Relaxed structures: SnGe3Si2N8

In SnGe3Si2N8, one Ge atom in 6 (site 2 of 3) was replaced by Al or In. All runs used one cell of 28 atoms, in which the atoms and the lattice relaxed.

SnGe3Si2N8 (Pm), relaxed in r2SCAN (VASP):
{"group": "Pm", "cell": {"a": 7.964, "b": 3.076, "c": 8.071, "beta": 119.43}, "sites": [["Ge", "1a", 0.162, 0, 0.7685], ["Ge", "1a", 0.2319, 0, 0.4024], ["Ge", "1b", 0.833, 0.5, 0.2505], ["N", "1a", 0.3194, 0, 0.6602], ["N", "1a", 0.3374, 0, 0.0372], ["N", "1a", 0.6963, 0, 0.6349], ["N", "1a", 0.9745, 0, 0.3271], ["N", "1b", 0.0129, 0.5, 0.6995], ["N", "1b", 0.2954, 0.5, 0.3158], ["N", "1b", 0.6535, 0.5, 0.3293], ["N", "1b", 0.7139, 0.5, 0.9966], ["Si", "1b", 0.4052, 0.5, 0.1729], ["Si", "1b", 0.76, 0.5, 0.576], ["Sn", "1a", 0.6048, 0, 0.8292]]}

Al substituting for Ge (site 2 of 3) in SnGe3Si2N8 (Pm), 1 in 6, spin-polarized, relaxed in r2SCAN (VASP):
28
Lattice="0 -6.1505 0 8.0785 0 0.0257 -4.0171 3.0753 6.9605" pbc="T T T"
N 2.624 -4.614 0.463
N 2.624 -1.536 0.463
Si 2.638 -3.075 1.308
Si 2.659 0 1.319
Si 5.728 -3.075 1.638
Si 5.717 0 1.634
N 6.56 -4.612 2.095
N 6.56 -1.538 2.095
N 1.145 -3.075 2.227
N 1.15 0 2.228
N 4.086 -3.075 2.272
N 4.101 0 2.252
Ge 0.261 -4.614 2.758
Ge 0.261 -1.536 2.758
Ge 3.709 -3.075 4.091
Al 3.727 0 4.06
N 0.115 -1.542 4.616
N 2.884 -1.54 4.565
N 0.115 1.542 4.616
N 2.884 1.54 4.565
N -2.73 -3.075 4.804
N -2.767 0 4.864
Sn -1.731 -1.528 5.425
Sn -1.731 1.528 5.425
Ge 1.563 -1.544 5.791
Ge 1.563 1.544 5.791
N 1.585 -3.075 6.841
N 1.563 0 6.842

Al substituting for Ge (site 2 of 3) in SnGe3Si2N8 (Pm), 1 in 6, spin-polarized, relaxed in PBEsol (VASP):
28
Lattice="0 -6.1611 0 8.0602 0 0.0166 -4.0159 3.0806 6.9799" pbc="T T T"
N 2.595 -4.621 0.443
N 2.595 -1.54 0.443
Si 2.626 -3.081 1.294
Si 2.651 0 1.303
Si 5.706 0 1.649
Si 5.716 -3.081 1.657
N 6.554 -4.621 2.109
N 6.554 -1.54 2.109
N 1.148 -3.081 2.245
N 4.085 0 2.239
N 4.065 -3.081 2.266
N 1.158 0 2.25
Ge 0.27 -4.622 2.785
Ge 0.27 -1.539 2.785
Al 3.689 0 4.034
Ge 3.681 -3.081 4.078
N 0.115 -1.544 4.639
N 2.869 -1.545 4.584
N 0.115 1.544 4.639
N 2.869 1.545 4.584
N -2.717 -3.081 4.761
N -2.763 0 4.829
Sn -1.74 -1.531 5.421
Sn -1.74 1.531 5.421
Ge 1.55 -1.547 5.823
Ge 1.55 1.547 5.823
N 1.588 -3.081 6.867
N 1.561 0 6.871

In substituting for Ge (site 2 of 3) in SnGe3Si2N8 (Pm), 1 in 6, spin-polarized, relaxed in r2SCAN (VASP):
28
Lattice="0 -6.2048 0 8.1167 0 0.0457 -4.0199 3.1024 7.0417" pbc="T T T"
N 2.696 -4.668 0.501
N 2.696 -1.537 0.501
Si 2.672 -3.102 1.334
Si 2.696 0 1.324
Si 5.786 -3.102 1.627
Si 5.85 0 1.56
N 6.636 -4.658 2.089
N 6.636 -1.546 2.089
N 4.226 0 2.136
N 1.162 -3.102 2.236
N 4.142 -3.102 2.304
N 1.196 0 2.264
Ge 0.3 -4.652 2.799
Ge 0.3 -1.553 2.799
Ge 3.738 -3.102 4.134
In 3.805 0 4.135
N 2.756 -1.677 4.543
N 2.756 1.677 4.543
N 0.074 -1.529 4.661
N 0.074 1.529 4.661
N -2.743 -3.102 4.871
Sn -1.738 -1.547 5.542
Sn -1.738 1.547 5.542
N -2.924 0 5.572
Ge 1.531 -1.568 5.842
Ge 1.531 1.568 5.842
N 1.636 -3.102 6.878
N 1.601 0 6.896

In substituting for Ge (site 2 of 3) in SnGe3Si2N8 (Pm), 1 in 6, spin-polarized, relaxed in PBEsol (VASP):
28
Lattice="0 -6.2041 0 8.1094 0 0.0572 -4.0063 3.102 7.029" pbc="T T T"
N 2.72 -4.667 0.481
N 2.72 -1.537 0.481
Si 2.691 -3.102 1.316
Si 2.724 0 1.319
Si 5.798 -3.102 1.648
Si 5.858 0 1.584
N 6.651 -4.655 2.108
N 6.651 -1.549 2.108
N 1.182 -3.102 2.231
N 4.238 0 2.153
N 4.148 -3.102 2.309
N 1.211 0 2.252
Ge 0.324 -4.652 2.799
Ge 0.324 -1.552 2.799
Ge 3.717 -3.102 4.124
In 3.8 0 4.136
N 2.729 -1.67 4.525
N 2.729 1.67 4.525
N 0.072 -1.529 4.657
N 0.072 1.529 4.657
N -2.767 -3.102 4.875
Sn -1.748 -1.542 5.52
Sn -1.748 1.542 5.52
N -2.953 0 5.596
Ge 1.517 -1.567 5.851
Ge 1.517 1.567 5.851
N 1.657 -3.102 6.88
N 1.608 0 6.9
